Relaxed structures: In3GaAl4P8

In In3GaAl4P8, one Al atom in 12 (site 2 of 4) was replaced by B or Ge. All runs used one cell of 48 atoms, in which the atoms and the lattice relaxed.

In3GaAl4P8 (P3m1), relaxed in r2SCAN:
{"group": "P3m1", "cell": {"a": 3.971, "c": 26.229}, "sites": [["Al", "1a", 0, 0, 0.3716], ["Al", "1a", 0, 0, 0.8784], ["Al", "1b", "1/3", "2/3", 0.759], ["Al", "1b", "1/3", "2/3", 0.9981], ["Ga", "1a", 0, 0, 0.1175], ["In", "1a", 0, 0, 0.6314], ["In", "1b", "1/3", "2/3", 0.2439], ["In", "1b", "1/3", "2/3", 0.4973], ["P", "1a", 0, 0, 0.0268], ["P", "1a", 0, 0, 0.2814], ["P", "1a", 0, 0, 0.5347], ["P", "1a", 0, 0, 0.7876], ["P", "1b", "1/3", "2/3", 0.1464], ["P", "1b", "1/3", "2/3", 0.3997], ["P", "1b", "1/3", "2/3", 0.6689], ["P", "1b", "1/3", "2/3", 0.9073]]}

In3GaAl4P8 (P3m1), relaxed in PBEsol:
{"group": "P3m1", "cell": {"a": 3.96, "c": 26.121}, "sites": [["Al", "1a", 0, 0, 0.1215], ["Al", "1a", 0, 0, 0.6283], ["Al", "1b", "1/3", "2/3", 0.0017], ["Al", "1b", "1/3", "2/3", 0.241], ["Ga", "1a", 0, 0, 0.8823], ["In", "1a", 0, 0, 0.3687], ["In", "1b", "1/3", "2/3", 0.5028], ["In", "1b", "1/3", "2/3", 0.7562], ["P", "1a", 0, 0, 0.2125], ["P", "1a", 0, 0, 0.4655], ["P", "1a", 0, 0, 0.7187], ["P", "1a", 0, 0, 0.9731], ["P", "1b", "1/3", "2/3", 0.0927], ["P", "1b", "1/3", "2/3", 0.3314], ["P", "1b", "1/3", "2/3", 0.6002], ["P", "1b", "1/3", "2/3", 0.8536]]}

In3GaAl4P8 (P3m1), relaxed in r2SCAN+D3(BJ):
{"group": "P3m1", "cell": {"a": 3.953, "c": 26.122}, "sites": [["Al", "1a", 0, 0, 0.1215], ["Al", "1a", 0, 0, 0.6284], ["Al", "1b", "1/3", "2/3", 0.0018], ["Al", "1b", "1/3", "2/3", 0.2409], ["Ga", "1a", 0, 0, 0.8825], ["In", "1a", 0, 0, 0.3686], ["In", "1b", "1/3", "2/3", 0.5029], ["In", "1b", "1/3", "2/3", 0.7563], ["P", "1a", 0, 0, 0.2123], ["P", "1a", 0, 0, 0.4653], ["P", "1a", 0, 0, 0.7186], ["P", "1a", 0, 0, 0.9732], ["P", "1b", "1/3", "2/3", 0.0927], ["P", "1b", "1/3", "2/3", 0.331], ["P", "1b", "1/3", "2/3", 0.6003], ["P", "1b", "1/3", "2/3", 0.8537]]}

In3GaAl4P8 (P3m1), relaxed in HSE06:
{"group": "P3m1", "cell": {"a": 3.972, "c": 26.189}, "sites": [["Al", "1a", 0, 0, 0.3717], ["Al", "1a", 0, 0, 0.8784], ["Al", "1b", "1/3", "2/3", 0.759], ["Al", "1b", "1/3", "2/3", 0.998], ["Ga", "1a", 0, 0, 0.1176], ["In", "1a", 0, 0, 0.6315], ["In", "1b", "1/3", "2/3", 0.2441], ["In", "1b", "1/3", "2/3", 0.4974], ["P", "1a", 0, 0, 0.0266], ["P", "1a", 0, 0, 0.2814], ["P", "1a", 0, 0, 0.5346], ["P", "1a", 0, 0, 0.7875], ["P", "1b", "1/3", "2/3", 0.1466], ["P", "1b", "1/3", "2/3", 0.3998], ["P", "1b", "1/3", "2/3", 0.6687], ["P", "1b", "1/3", "2/3", 0.9071]]}

In3GaAl4P8 (P3m1), relaxed in HISS:
{"group": "P3m1", "cell": {"a": 3.953, "c": 26.069}, "sites": [["Al", "1a", 0, 0, 0.3717], ["Al", "1a", 0, 0, 0.8783], ["Al", "1b", "1/3", "2/3", 0.7586], ["Al", "1b", "1/3", "2/3", 0.9983], ["Ga", "1a", 0, 0, 0.1179], ["In", "1a", 0, 0, 0.6312], ["In", "1b", "1/3", "2/3", 0.2442], ["In", "1b", "1/3", "2/3", 0.4975], ["P", "1a", 0, 0, 0.027], ["P", "1a", 0, 0, 0.2812], ["P", "1a", 0, 0, 0.5344], ["P", "1a", 0, 0, 0.7873], ["P", "1b", "1/3", "2/3", 0.1468], ["P", "1b", "1/3", "2/3", 0.4], ["P", "1b", "1/3", "2/3", 0.6682], ["P", "1b", "1/3", "2/3", 0.9073]]}

B substituting for Al (site 2 of 4) in In3GaAl4P8 (P3m1), 1 in 12, relaxed in r2SCAN:
{"group": "P31m", "cell": {"a": 6.829, "c": 26.084}, "sites": [["Al", "1a", 0, 0, 0.6285], ["Al", "2b", "1/3", "2/3", 0.1217], ["Al", "2b", "1/3", "2/3", 0.6285], ["Al", "3c", 0, 0.6725, 0.2373], ["Al", "3c", 0, 0.6743, 0.0053], ["B", "1a", 0, 0, 0.1225], ["Ga", "1a", 0, 0, 0.8828], ["Ga", "2b", "1/3", "2/3", 0.8858], ["In", "1a", 0, 0, 0.3689], ["In", "2b", "1/3", "2/3", 0.3651], ["In", "3c", 0, 0.6641, 0.5018], ["In", "3c", 0, 0.6658, 0.7575], ["P", "1a", 0, 0, 0.2013], ["P", "1a", 0, 0, 0.4652], ["P", "1a", 0, 0, 0.7193], ["P", "1a", 0, 0, 0.9729], ["P", "2b", "1/3", "2/3", 0.2119], ["P", "2b", "1/3", "2/3", 0.4626], ["P", "2b", "1/3", "2/3", 0.7189], ["P", "2b", "1/3", "2/3", 0.9775], ["P", "3c", 0, 0.665, 0.8554], ["P", "3c", 0, 0.6663, 0.5997], ["P", "3c", 0, 0.6717, 0.3279], ["P", "3c", 0, 0.7059, 0.0965]]}

B substituting for Al (site 2 of 4) in In3GaAl4P8 (P3m1), 1 in 12, relaxed in PBEsol:
{"group": "P31m", "cell": {"a": 6.809, "c": 25.972}, "sites": [["Al", "1a", 0, 0, 0.6284], ["Al", "2b", "1/3", "2/3", 0.1214], ["Al", "2b", "1/3", "2/3", 0.6283], ["Al", "3c", 0, 0.6732, 0.2371], ["Al", "3c", 0, 0.6745, 0.0054], ["B", "1a", 0, 0, 0.1222], ["Ga", "1a", 0, 0, 0.8825], ["Ga", "2b", "1/3", "2/3", 0.8859], ["In", "1a", 0, 0, 0.3693], ["In", "2b", "1/3", "2/3", 0.3649], ["In", "3c", 0, 0.6636, 0.5017], ["In", "3c", 0, 0.6656, 0.7577], ["P", "1a", 0, 0, 0.2007], ["P", "1a", 0, 0, 0.4656], ["P", "1a", 0, 0, 0.7195], ["P", "1a", 0, 0, 0.9727], ["P", "2b", "1/3", "2/3", 0.2119], ["P", "2b", "1/3", "2/3", 0.4624], ["P", "2b", "1/3", "2/3", 0.7191], ["P", "2b", "1/3", "2/3", 0.9778], ["P", "3c", 0, 0.6647, 0.8555], ["P", "3c", 0, 0.6663, 0.5996], ["P", "3c", 0, 0.6724, 0.328], ["P", "3c", 0, 0.7084, 0.0969]]}

B substituting for Al (site 2 of 4) in In3GaAl4P8 (P3m1), 1 in 12, relaxed in r2SCAN+D3(BJ):
{"group": "P31m", "cell": {"a": 6.798, "c": 25.981}, "sites": [["Al", "1a", 0, 0, 0.6285], ["Al", "2b", "1/3", "2/3", 0.1216], ["Al", "2b", "1/3", "2/3", 0.6285], ["Al", "3c", 0, 0.6727, 0.2372], ["Al", "3c", 0, 0.6742, 0.0053], ["B", "1a", 0, 0, 0.1224], ["Ga", "1a", 0, 0, 0.8828], ["Ga", "2b", "1/3", "2/3", 0.8858], ["In", "1a", 0, 0, 0.3691], ["In", "2b", "1/3", "2/3", 0.365], ["In", "3c", 0, 0.6639, 0.5019], ["In", "3c", 0, 0.6657, 0.7577], ["P", "1a", 0, 0, 0.2012], ["P", "1a", 0, 0, 0.4653], ["P", "1a", 0, 0, 0.7193], ["P", "1a", 0, 0, 0.9729], ["P", "2b", "1/3", "2/3", 0.2118], ["P", "2b", "1/3", "2/3", 0.4625], ["P", "2b", "1/3", "2/3", 0.7189], ["P", "2b", "1/3", "2/3", 0.9776], ["P", "3c", 0, 0.6649, 0.8555], ["P", "3c", 0, 0.6663, 0.5998], ["P", "3c", 0, 0.672, 0.3278], ["P", "3c", 0, 0.7059, 0.0965]]}

B substituting for Al (site 2 of 4) in In3GaAl4P8 (P3m1), 1 in 12, relaxed in HSE06:
{"group": "P31m", "cell": {"a": 6.83, "c": 26.041}, "sites": [["Al", "1a", 0, 0, 0.6284], ["Al", "2b", "1/3", "2/3", 0.1217], ["Al", "2b", "1/3", "2/3", 0.6284], ["Al", "3c", 0, 0.6726, 0.2372], ["Al", "3c", 0, 0.6744, 0.0056], ["B", "1a", 0, 0, 0.1224], ["Ga", "1a", 0, 0, 0.8828], ["Ga", "2b", "1/3", "2/3", 0.8858], ["In", "1a", 0, 0, 0.3687], ["In", "2b", "1/3", "2/3", 0.3649], ["In", "3c", 0, 0.6642, 0.5016], ["In", "3c", 0, 0.6657, 0.7573], ["P", "1a", 0, 0, 0.2011], ["P", "1a", 0, 0, 0.4652], ["P", "1a", 0, 0, 0.7194], ["P", "1a", 0, 0, 0.9731], ["P", "2b", "1/3", "2/3", 0.2119], ["P", "2b", "1/3", "2/3", 0.4626], ["P", "2b", "1/3", "2/3", 0.719], ["P", "2b", "1/3", "2/3", 0.9779], ["P", "3c", 0, 0.6649, 0.8553], ["P", "3c", 0, 0.6663, 0.5996], ["P", "3c", 0, 0.6717, 0.328], ["P", "3c", 0, 0.707, 0.0968]]}

B substituting for Al (site 2 of 4) in In3GaAl4P8 (P3m1), 1 in 12, relaxed in HISS:
{"group": "P31m", "cell": {"a": 6.798, "c": 25.92}, "sites": [["Al", "1a", 0, 0, 0.6284], ["Al", "2b", "1/3", "2/3", 0.1218], ["Al", "2b", "1/3", "2/3", 0.6283], ["Al", "3c", 0, 0.6726, 0.2376], ["Al", "3c", 0, 0.6744, 0.0052], ["B", "1a", 0, 0, 0.1224], ["Ga", "1a", 0, 0, 0.8825], ["Ga", "2b", "1/3", "2/3", 0.8855], ["In", "1a", 0, 0, 0.3688], ["In", "2b", "1/3", "2/3", 0.3653], ["In", "3c", 0, 0.6644, 0.5015], ["In", "3c", 0, 0.6657, 0.7573], ["P", "1a", 0, 0, 0.2014], ["P", "1a", 0, 0, 0.4653], ["P", "1a", 0, 0, 0.7195], ["P", "1a", 0, 0, 0.9728], ["P", "2b", "1/3", "2/3", 0.2121], ["P", "2b", "1/3", "2/3", 0.4629], ["P", "2b", "1/3", "2/3", 0.7192], ["P", "2b", "1/3", "2/3", 0.9774], ["P", "3c", 0, 0.665, 0.8551], ["P", "3c", 0, 0.6663, 0.5994], ["P", "3c", 0, 0.6714, 0.3286], ["P", "3c", 0, 0.7067, 0.0967]]}

Ge substituting for Al (site 2 of 4) in In3GaAl4P8 (P3m1), 1 in 12, spin-polarized, relaxed in r2SCAN:
{"group": "P31m", "cell": {"a": 6.895, "c": 26.155}, "sites": [["Al", "1a", 0, 0, 0.6283], ["Al", "2b", "1/3", "2/3", 0.1221], ["Al", "2b", "1/3", "2/3", 0.6285], ["Al", "3c", 0, 0.665, 0.0018], ["Al", "3c", 0, 0.6658, 0.2404], ["Ga", "1a", 0, 0, 0.8833], ["Ga", "2b", "1/3", "2/3", 0.8827], ["Ge", "1a", 0, 0, 0.1193], ["In", "1a", 0, 0, 0.3687], ["In", "2b", "1/3", "2/3", 0.3679], ["In", "3c", 0, 0.6661, 0.5025], ["In", "3c", 0, 0.667, 0.7564], ["P", "1a", 0, 0, 0.2117], ["P", "1a", 0, 0, 0.4656], ["P", "1a", 0, 0, 0.7187], ["P", "1a", 0, 0, 0.9747], ["P", "2b", "1/3", "2/3", 0.2126], ["P", "2b", "1/3", "2/3", 0.465], ["P", "2b", "1/3", "2/3", 0.719], ["P", "2b", "1/3", "2/3", 0.9736], ["P", "3c", 0, 0.6566, 0.0927], ["P", "3c", 0, 0.6665, 0.6003], ["P", "3c", 0, 0.6671, 0.8541], ["P", "3c", 0, 0.6678, 0.3307]]}

Ge substituting for Al (site 2 of 4) in In3GaAl4P8 (P3m1), 1 in 12, spin-polarized, relaxed in PBEsol:
{"group": "P31m", "cell": {"a": 6.876, "c": 26.031}, "sites": [["Al", "1a", 0, 0, 0.6282], ["Al", "2b", "1/3", "2/3", 0.122], ["Al", "2b", "1/3", "2/3", 0.6284], ["Al", "3c", 0, 0.6653, 0.0016], ["Al", "3c", 0, 0.666, 0.2402], ["Ga", "1a", 0, 0, 0.8831], ["Ga", "2b", "1/3", "2/3", 0.8826], ["Ge", "1a", 0, 0, 0.1191], ["In", "1a", 0, 0, 0.3689], ["In", "2b", "1/3", "2/3", 0.3679], ["In", "3c", 0, 0.6659, 0.5025], ["In", "3c", 0, 0.667, 0.7565], ["P", "1a", 0, 0, 0.2116], ["P", "1a", 0, 0, 0.4658], ["P", "1a", 0, 0, 0.7189], ["P", "1a", 0, 0, 0.9746], ["P", "2b", "1/3", "2/3", 0.2127], ["P", "2b", "1/3", "2/3", 0.465], ["P", "2b", "1/3", "2/3", 0.7192], ["P", "2b", "1/3", "2/3", 0.9738], ["P", "3c", 0, 0.6585, 0.0929], ["P", "3c", 0, 0.6664, 0.6003], ["P", "3c", 0, 0.667, 0.8542], ["P", "3c", 0, 0.6681, 0.3309]]}

Ge substituting for Al (site 2 of 4) in In3GaAl4P8 (P3m1), 1 in 12, spin-polarized, relaxed in r2SCAN+D3(BJ):
{"group": "P31m", "cell": {"a": 6.863, "c": 26.042}, "sites": [["Al", "1a", 0, 0, 0.6283], ["Al", "2b", "1/3", "2/3", 0.1221], ["Al", "2b", "1/3", "2/3", 0.6285], ["Al", "3c", 0, 0.665, 0.0018], ["Al", "3c", 0, 0.6659, 0.2402], ["Ga", "1a", 0, 0, 0.8834], ["Ga", "2b", "1/3", "2/3", 0.8828], ["Ge", "1a", 0, 0, 0.1192], ["In", "1a", 0, 0, 0.3688], ["In", "2b", "1/3", "2/3", 0.3678], ["In", "3c", 0, 0.666, 0.5026], ["In", "3c", 0, 0.6671, 0.7565], ["P", "1a", 0, 0, 0.2115], ["P", "1a", 0, 0, 0.4656], ["P", "1a", 0, 0, 0.7187], ["P", "1a", 0, 0, 0.9747], ["P", "2b", "1/3", "2/3", 0.2126], ["P", "2b", "1/3", "2/3", 0.4649], ["P", "2b", "1/3", "2/3", 0.719], ["P", "2b", "1/3", "2/3", 0.9737], ["P", "3c", 0, 0.6572, 0.0928], ["P", "3c", 0, 0.6664, 0.6004], ["P", "3c", 0, 0.6671, 0.8542], ["P", "3c", 0, 0.668, 0.3306]]}
